Monoclinic AgAlSSe from first principles

This crystal was modelled from InGaSSe (Pm; itself made from InSe by substitution) by replacing Ga by Al, then replacing In by Ag.

Structure relaxed by r2SCAN+D3(BJ) in a DFT program. Relaxed separately: the hybrid HSE06+D3(BJ) and rVV10.

Computing times, on virtual CPUs of a shared Intel Xeon server
Method | k-points | One run
r2SCAN+D3(BJ) | 6×10×5 | 3 min on 2 CPUs
rVV10 | 6×10×5 | 3.4 min on 1 CPU
HISS | 4×6×3 | 2.5 min on 2 CPUs
HSE06+D3(BJ) | 6×10×5 | 3 min on 8 CPUs
One run is the wall time to compute the 8-atom cell from scratch, at fixed geometry with those k-points, plus any analysis of its bands, orbitals and charges, which differs between methods.

An atom moved by 1.5 Å as the cell relaxed, so its bonds may not be those that it was built with. The cell's proportions changed by 33% as it relaxed. The formation energy's elemental references include the S8 molecule. HSE06+D3(BJ): In tests on layered crystals, this functional made a layer's own lattice about 1% too small, and put the layers about 3% too close.

The crystal is monoclinic (Pm). Its primitive cell in extended XYZ format, in Å:
8
Lattice="6.8256 0 0.754 0 3.7336 0 -1.3692 0 6.781" pbc="T T T"
S 2.691 0 7.1
S -1.007 1.867 6.66
Al 0.737 0 3.693
Al 4.827 0 6.505
Se 5.287 0 4.14
Se 2.096 1.867 3.267
Ag 4.738 1.867 2.155
Ag 1.4 1.867 5.836

Band gap (eV): r2SCAN+D3(BJ) gives 0.67, HSE06+D3(BJ) gives 1.23, rVV10 gives 0.12
Formation energy (eV/atom): r2SCAN+D3(BJ) gives −0.662, HSE06+D3(BJ) gives −0.642, rVV10 gives −0.579
Volume per atom (Å³): r2SCAN+D3(BJ) gives 22.08, HSE06+D3(BJ) gives 21.53, rVV10 gives 23.28
Harmonic-mean electron mass (m_e): r2SCAN+D3(BJ) gives 0.316, HSE06+D3(BJ) gives 0.283
Harmonic-mean hole mass (m_e): r2SCAN+D3(BJ) gives 0.65, HSE06+D3(BJ) gives 0.60

In r2SCAN+D3(BJ) the gap is direct; the valence edge is mainly S p, Se p and Ag d. The hybrid HISS in a DFT program disagrees on the band gap, giving 1.56 eV.

At 0 K, r2SCAN+D3(BJ) finds a vibration that is very soft or unstable.